Relaxed structures: HfCo2

In HfCo2, one Co atom in 16 was replaced by Fe, Ni or Pt. All runs used one cell of 24 atoms, in which the atoms and the lattice relaxed.

HfCo2 (Fd-3m), spin-polarized, relaxed in r2SCAN (VASP):
{"group": "Fd-3m", "origin": 2, "cell": {"a": 6.879}, "sites": [["Co", "16c", 0, 0, 0], ["Hf", "8b", 0.125, 0.125, 0.625]]}

Fe substituting for Co in HfCo2 (Fd-3m), 1 in 16, spin-polarized, relaxed in r2SCAN (VASP):
{"group": "R-3m", "cell": {"a": 9.77, "c": 11.866}, "sites": [["Co", "9e", 0, 0.5, 0], ["Co", "18g", 0, 0.2494, 0.5], ["Co", "18h", 0.0845, 0.1689, 0.1648], ["Fe", "3a", 0, 0, 0], ["Hf", "6c", 0, 0, 0.3742], ["Hf", "18h", 0.0021, 0.501, 0.3748]]}

Ni substituting for Co in HfCo2 (Fd-3m), 1 in 16, spin-polarized, relaxed in r2SCAN (VASP):
{"group": "R-3m", "cell": {"a": 9.69, "c": 11.984}, "sites": [["Co", "9e", 0, 0.5, 0], ["Co", "18g", 0, 0.2503, 0.5], ["Co", "18h", 0.0832, 0.1664, 0.1678], ["Hf", "6c", 0, 0, 0.3759], ["Hf", "18h", 0.0013, 0.5007, 0.6236], ["Ni", "3a", 0, 0, 0]]}

Pt substituting for Co in HfCo2 (Fd-3m), 1 in 16, spin-polarized, relaxed in r2SCAN (VASP) (doubtful: two programs disagree under PBEsol):
{"group": "R-3m", "cell": {"a": 9.733, "c": 12.13}, "sites": [["Co", "9e", 0, 0.5, 0], ["Co", "18g", 0, 0.2501, 0.5], ["Co", "18h", 0.0842, 0.1684, 0.1727], ["Hf", "6c", 0, 0, 0.3781], ["Hf", "18h", 0.0024, 0.5012, 0.3768], ["Pt", "3a", 0, 0, 0]]}
